Relaxed structures: GaAlSb2

In GaAlSb2, a fraction x of the Sb atoms was replaced by As. Every composition used one cell of 8 atoms with 4 of these sites, and the atoms and the lattice relaxed.

Ga2Al2Sb3As (Fmm2), relaxed in PBE (VASP):
{"group": "Fmm2", "cell": {"a": 8.632, "b": 8.638, "c": 12.184}, "sites": [["Al", "8d", 0.236, 0, 0.7548], ["As", "4a", 0, 0, 0.8751], ["Ga", "8c", 0, 0.2383, 0.9957], ["Sb", "4a", 0, 0, 0.374], ["Sb", "8b", 0.25, 0.25, 0.125]]}

GaAlSbAs (I212121), relaxed in PBE (VASP):
{"group": "I2_12_12_1", "cell": {"a": 5.985, "b": 5.99, "c": 11.919}, "sites": [["Al", "4b", 0.25, 0.4728, 0.5], ["As", "4c", 0, 0.25, 0.6249], ["Ga", "4a", 0.2271, 0, 0.75], ["Sb", "4c", 0, 0.25, 0.1241]]}

Ga2Al2SbAs3 (Fmm2), relaxed in PBE (VASP):
{"group": "Fmm2", "cell": {"a": 8.292, "b": 8.3, "c": 11.7}, "sites": [["Al", "8c", 0, 0.2369, 0.7546], ["As", "4a", 0, 0, 0.6252], ["As", "8b", 0.25, 0.25, 0.3741], ["Ga", "8d", 0.2388, 0, 0.4958], ["Sb", "4a", 0, 0, 0.1258]]}
